Relaxed structures: ZrPdSn

In ZrPdSn, one Sn atom in 8 was replaced by Al, P or In. All runs used one cell of 24 atoms, in which the atoms and the lattice relaxed.

ZrPdSn (F-43m), relaxed in r2SCAN+D3(BJ):
{"group": "F-43m", "cell": {"a": 6.328}, "sites": [["Pd", "4d", 0.25, 0.25, 0.75], ["Sn", "4b", 0, 0, 0.5], ["Zr", "4a", 0, 0, 0]]}

Al substituting for Sn in ZrPdSn (F-43m), 1 in 8, relaxed in r2SCAN:
{"group": "F-43m", "cell": {"a": 12.685}, "sites": [["Al", "4c", 0.25, 0.25, 0.25], ["Pd", "16e", 0.1246, 0.1246, 0.6246], ["Pd", "16e", 0.1275, 0.1275, 0.1275], ["Sn", "4d", 0.25, 0.25, 0.75], ["Sn", "24f", 0, 0, 0.2495], ["Zr", "4a", 0, 0, 0], ["Zr", "4b", 0, 0, 0.5], ["Zr", "24g", 0.0023, 0.25, 0.25]]}

Al substituting for Sn in ZrPdSn (F-43m), 1 in 8, relaxed in PBE:
{"group": "F-43m", "cell": {"a": 12.75}, "sites": [["Al", "4c", 0.25, 0.25, 0.25], ["Pd", "16e", 0.1246, 0.1246, 0.6246], ["Pd", "16e", 0.1275, 0.1275, 0.1275], ["Sn", "4d", 0.25, 0.25, 0.75], ["Sn", "24f", 0, 0, 0.2495], ["Zr", "4a", 0, 0, 0], ["Zr", "4b", 0, 0, 0.5], ["Zr", "24g", 0.0022, 0.25, 0.25]]}

Al substituting for Sn in ZrPdSn (F-43m), 1 in 8, relaxed in r2SCAN+D3(BJ):
{"group": "F-43m", "cell": {"a": 12.627}, "sites": [["Al", "4c", 0.25, 0.25, 0.25], ["Pd", "16e", 0.1246, 0.1246, 0.6246], ["Pd", "16e", 0.1275, 0.1275, 0.1275], ["Sn", "4d", 0.25, 0.25, 0.75], ["Sn", "24f", 0, 0, 0.2494], ["Zr", "4a", 0, 0, 0], ["Zr", "4b", 0, 0, 0.5], ["Zr", "24g", 0.0022, 0.25, 0.25]]}

P substituting for Sn in ZrPdSn (F-43m), 1 in 8, relaxed in r2SCAN:
{"group": "F-43m", "cell": {"a": 12.64}, "sites": [["P", "4d", 0.25, 0.25, 0.75], ["Pd", "16e", 0.1253, 0.1253, 0.3747], ["Pd", "16e", 0.1289, 0.1289, 0.8711], ["Sn", "4c", 0.25, 0.25, 0.25], ["Sn", "24f", 0, 0, 0.25], ["Zr", "4a", 0, 0, 0], ["Zr", "4b", 0, 0, 0.5], ["Zr", "24g", 0.0019, 0.25, 0.75]]}

P substituting for Sn in ZrPdSn (F-43m), 1 in 8, relaxed in PBE:
{"group": "F-43m", "cell": {"a": 12.704}, "sites": [["P", "4d", 0.25, 0.25, 0.75], ["Pd", "16e", 0.1253, 0.1253, 0.3747], ["Pd", "16e", 0.1293, 0.1293, 0.8707], ["Sn", "4c", 0.25, 0.25, 0.25], ["Sn", "24f", 0, 0, 0.2497], ["Zr", "4a", 0, 0, 0], ["Zr", "4b", 0, 0, 0.5], ["Zr", "24g", 0.0019, 0.25, 0.75]]}

P substituting for Sn in ZrPdSn (F-43m), 1 in 8, relaxed in r2SCAN+D3(BJ):
{"group": "F-43m", "cell": {"a": 12.581}, "sites": [["P", "4c", 0.25, 0.25, 0.25], ["Pd", "16e", 0.1253, 0.1253, 0.6253], ["Pd", "16e", 0.129, 0.129, 0.129], ["Sn", "4d", 0.25, 0.25, 0.75], ["Sn", "24f", 0, 0, 0.2499], ["Zr", "4a", 0, 0, 0], ["Zr", "4b", 0, 0, 0.5], ["Zr", "24g", 0.0019, 0.25, 0.25]]}

In substituting for Sn in ZrPdSn (F-43m), 1 in 8, relaxed in r2SCAN:
{"group": "F-43m", "cell": {"a": 12.725}, "sites": [["In", "4c", 0.25, 0.25, 0.25], ["Pd", "16e", 0.1242, 0.1242, 0.1242], ["Pd", "16e", 0.1247, 0.1247, 0.6247], ["Sn", "4d", 0.25, 0.25, 0.75], ["Sn", "24f", 0, 0, 0.2501], ["Zr", "4a", 0, 0, 0], ["Zr", "4b", 0, 0, 0.5], ["Zr", "24g", 0.0007, 0.25, 0.25]]}

In substituting for Sn in ZrPdSn (F-43m), 1 in 8, relaxed in PBE:
{"group": "F-43m", "cell": {"a": 12.793}, "sites": [["In", "4c", 0.25, 0.25, 0.25], ["Pd", "16e", 0.1242, 0.1242, 0.1242], ["Pd", "16e", 0.1248, 0.1248, 0.6248], ["Sn", "4d", 0.25, 0.25, 0.75], ["Sn", "24f", 0, 0, 0.2502], ["Zr", "4a", 0, 0, 0], ["Zr", "4b", 0, 0, 0.5], ["Zr", "24g", 0.0006, 0.25, 0.25]]}

In substituting for Sn in ZrPdSn (F-43m), 1 in 8, relaxed in r2SCAN+D3(BJ):
{"group": "F-43m", "cell": {"a": 12.666}, "sites": [["In", "4c", 0.25, 0.25, 0.25], ["Pd", "16e", 0.1242, 0.1242, 0.1242], ["Pd", "16e", 0.1248, 0.1248, 0.6248], ["Sn", "4d", 0.25, 0.25, 0.75], ["Sn", "24f", 0, 0, 0.2501], ["Zr", "4a", 0, 0, 0], ["Zr", "4b", 0, 0, 0.5], ["Zr", "24g", 0.0007, 0.25, 0.25]]}
